Triclinic In3TeSeS2 from first principles

In3TeSeS2 was derived from In3Se2S2 (C2/m) by replacing 50% of the Se by Te in an ordered pattern.

Method
Structure relaxed by r2SCAN in the program VASP. Relaxed separately: PBEsol (VASP) and the machine-learned potential PET-OMat-S.

Computing times, on virtual CPUs of a shared Intel Xeon server
Method | k-points | One run
r2SCAN (VASP) | 6×5×5 | not given
r2SCAN (GPAW) | 6×5×5 | 17 min on 8 CPUs
PBEsol (VASP) | 6×5×5 | not given
mBEEF (VASP) | 6×5×5 | not given
PET-OMat-S | n/a | under 1 s on 1 CPU
One run is the wall time to compute the 14-atom cell from scratch, at fixed geometry with those k-points, plus any analysis of its bands, orbitals and charges, which differs between methods.

The formation energy's elemental references include the S8 molecule. The density of states is a broadened average over interpolated bands, and can be 20% or more from the value at the Fermi level itself.

Structure
data_In3TeSeS2
_symmetry_space_group_name_H-M 'P-1'
_symmetry_Int_Tables_number 2
_cell_length_a 6.816
_cell_length_b 7.892
_cell_length_c 7.979
_cell_angle_alpha 60.47
_cell_angle_beta 75.48
_cell_angle_gamma 73.28
loop_
_atom_site_label
_atom_site_fract_x
_atom_site_fract_y
_atom_site_fract_z
S1 0.2688 0.1311 0.1032
S2 0.2636 0.6293 0.1096
Te1 0.2249 0.14 0.6063
Se1 0.7436 0.381 0.3705
In1 0 0 0
In2 0 0.5 0
In3 0.5192 0.2525 0.2367
In4 0.4936 0.2511 0.7495

Properties
Property | Method and value
Formation energy (eV/atom) | r2SCAN gives −0.586, PBEsol gives −0.449, PET-OMat-S gives −0.428
Volume per atom (Å³) | r2SCAN gives 25.33, PBEsol gives 24.51, PET-OMat-S gives 26.13
Bulk modulus (GPa) | PET-OMat-S gives 38
Density of states within 0.4 eV of E_F (states/eV per atom) | r2SCAN gives 0.20, PBEsol gives 0.21

It has no band gap in r2SCAN.

Stability
At 0 K, PET-OMat-S finds no imaginary vibration in a supercell of 28 atoms. Its r2SCAN energy of mixing from In3Se2S2 and In3Te2S2 in the C2/m structure is +4 meV/atom.